Crystal record: Ac2Y4O8IBr (I4/mmm)

Ac2Y4O8IBr was modelled from AcLa2O4I (P4/mmm) by replacing 50% of the I by Br in an ordered pattern, then replacing La by Y.

Method
We optimised the atoms and lattice with plane-wave r2SCAN in VASP, keeping the symmetry. We then ran the hybrid HSE06 (VASP) on the result. For comparison we relaxed it with PBEsol (VASP) and the machine-learned potential MACE-MPA-0+D3(BJ).

Computing times, on virtual CPUs of a shared Intel Xeon server
Method | k-points | One run
r2SCAN (VASP) | 4×4×4 | 2.2 min on 8 CPUs
PBEsol (VASP) | 4×4×4 | 2.4 min on 4 CPUs
HSE06 (VASP) | 2×2×2 | 5.3 min on 16 CPUs
MACE-MPA-0+D3(BJ) | n/a | 1.2 s on 1 CPU
One run is the wall time to compute the 16-atom cell from scratch, at fixed geometry with those k-points, plus any analysis of its bands, orbitals and charges, which differs between methods.

A machine-learned potential finds that this structure, once disturbed, distorts and gains at least 36 meV per atom. Spin-orbit coupling is left out of the properties listed below, though the crystal holds Ac and I. The formation energy's elemental references include the Br2 molecule and the I2 molecule.

Structure
Tetragonal, I4/mmm (No. 139), with a = 5.726 Å, c = 19.039 Å
O 16m (0.250, 0.250, 0.1663)
Br 2b (0, 0, 1/2)
I 2a (0, 0, 0)
Y 8g (0, 1/2, 0.1215)
Ac 4e (0, 0, 0.2501)

Ac has 8 O at 2.57 to 2.58 Å; Y has 2 Br at 3.68, 2 I at 3.68 and 4 O at 2.20 Å.

Properties
Band gap (eV): r2SCAN gives 2.47, HSE06 gives 3.23, PBEsol gives 1.85
Formation energy (eV/atom): r2SCAN gives −3.475, PBEsol gives −3.251, MACE-MPA-0+D3(BJ) gives −3.324
Volume per atom (Å³): r2SCAN gives 19.51, PBEsol gives 18.87, MACE-MPA-0+D3(BJ) gives 18.75
Harmonic-mean electron mass (m_e): r2SCAN gives 0.873, PBEsol gives 0.363
Harmonic-mean hole mass (m_e): r2SCAN gives 1.54, PBEsol gives 1.44

In r2SCAN the gap is indirect; the valence edge is mainly O p; the conduction edge is mainly Y d.

Stability
At 0 K, MACE-MPA-0+D3(BJ) finds it unstable against strain.